Monoclinic ZnSiPBi from first principles

This crystal was built from ZnSiPAs (Cc) by replacing As by Bi.

We optimised the atoms and lattice with plane-wave PBEsol in VASP, keeping the symmetry. For comparison we relaxed it with the hybrid HSE06 (VASP), the machine-learned potential MACE-MPA-0 and r2SCAN (GPAW).

Computing times, on virtual CPUs of a shared AMD EPYC server
Method | k-points | One run
PBEsol (VASP) | 5×5×5 | not given
r2SCAN (GPAW) | 5×5×5 | 3.2 min on 6 CPUs
TASK (GPAW) | 5×5×5 | 6.5 min on 2 CPUs
DSH (VASP) | 3×3×3 | not given
HSE06 (VASP) | 3×3×3 | not given
MACE-MPA-0 | n/a | under 1 s on 1 CPU
One run is the wall time to compute the 8-atom cell from scratch, at fixed geometry with those k-points, plus any analysis of its bands, orbitals and charges, which differs between methods. One run of DSH (VASP) leaves out the run for its permittivity. Semilocal runs correct the energies, forces and stresses of HSE06 (VASP) for a coarse k-mesh, and a single run's time leaves them out.

Spin-orbit coupling is left out of the properties listed below, though the crystal holds Bi. The formation energy's elemental references include orthorhombic P. The HSE06 k-mesh is coarse, which can put its gap about 0.05 eV off.

data_ZnSiPBi
_symmetry_space_group_name_H-M 'Cc'
_symmetry_Int_Tables_number 9
_cell_length_a 8.212
_cell_length_b 8.238
_cell_length_c 6.838
_cell_angle_alpha 90
_cell_angle_beta 125.2
_cell_angle_gamma 90
loop_
_atom_site_label
_atom_site_fract_x
_atom_site_fract_y
_atom_site_fract_z
Si1 0.4668 0.1056 0.999
P1 0.367 0.1142 0.2485
Zn1 0.0214 0.1621 0.0017
Bi1 0.3633 0.62 0.2509

Property | PBEsol | HSE06 | MACE-MPA-0 | r2SCAN
Band gap (eV) | 0.45 | 1.09 | n/a | 0.77
Formation energy (eV/atom) | 0.010 | −0.047 | 0.004 | −0.054
Volume per atom (Å³) | 23.62 | 24.01 | 24.55 | 23.89
Bulk modulus (GPa) | 64 | n/a | 60 | 66
Harmonic-mean electron mass (m_e) | 0.383 | 0.368 | n/a | 0.379
Harmonic-mean hole mass (m_e) | 0.12 | 0.16 | n/a | 0.14
Shear modulus (GPa) | 35 | n/a | 18 | 39
Debye temperature from elasticity (K) | 282 | n/a | 207 | 299
Highest TO phonon at Γ (cm⁻¹) | 447 | n/a | 412 | 446

In PBEsol the gap is direct; the valence edge is mainly Bi p and P p.

At 0 K, PBEsol finds no imaginary vibration at the zone centre.